Relaxed structures: GeSi11

In GeSi11, one Si atom in 33 (site 3 of 11) was replaced by Co or As. All runs used one cell of 36 atoms, in which the atoms and the lattice relaxed.

Co substituting for Si (site 3 of 11) in GeSi11 (P3m1), 1 in 33, spin-polarized, relaxed in LDA (GPAW):
{"group": "P31m", "cell": {"a": 6.594, "c": 18.816}, "sites": [["Co", "1a", 0, 0, 0.8503], ["Ge", "1a", 0, 0, 0.5215], ["Ge", "2b", "1/3", "2/3", 0.524], ["Si", "1a", 0, 0, 0.1872], ["Si", "1a", 0, 0, 0.312], ["Si", "1a", 0, 0, 0.6481], ["Si", "1a", 0, 0, 0.9668], ["Si", "2b", "1/3", "2/3", 0.1844], ["Si", "2b", "1/3", "2/3", 0.3098], ["Si", "2b", "1/3", "2/3", 0.6519], ["Si", "2b", "1/3", "2/3", 0.8553], ["Si", "2b", "1/3", "2/3", 0.9789], ["Si", "3c", 0, 0.319, 0.8179], ["Si", "3c", 0, 0.3275, 0.0177], ["Si", "3c", 0, 0.3299, 0.6927], ["Si", "3c", 0, 0.3304, 0.143], ["Si", "3c", 0, 0.3351, 0.4777], ["Si", "3c", 0, 0.3351, 0.3529]]}

As substituting for Si (site 3 of 11) in GeSi11 (P3m1), 1 in 33, relaxed in LDA (GPAW):
{"group": "P31m", "cell": {"a": 6.628, "c": 18.906}, "sites": [["As", "1a", 0, 0, 0.1458], ["Ge", "1a", 0, 0, 0.4786], ["Ge", "2b", "1/3", "2/3", 0.4789], ["Si", "1a", 0, 0, 0.0177], ["Si", "1a", 0, 0, 0.3515], ["Si", "1a", 0, 0, 0.6887], ["Si", "1a", 0, 0, 0.8133], ["Si", "2b", "1/3", "2/3", 0.0203], ["Si", "2b", "1/3", "2/3", 0.144], ["Si", "2b", "1/3", "2/3", 0.352], ["Si", "2b", "1/3", "2/3", 0.6888], ["Si", "2b", "1/3", "2/3", 0.8133], ["Si", "3c", 0, 0.3331, 0.8546], ["Si", "3c", 0, 0.3332, 0.523], ["Si", "3c", 0, 0.3334, 0.6474], ["Si", "3c", 0, 0.3341, 0.3114], ["Si", "3c", 0, 0.3348, 0.9793], ["Si", "3c", 0, 0.3447, 0.1877]]}
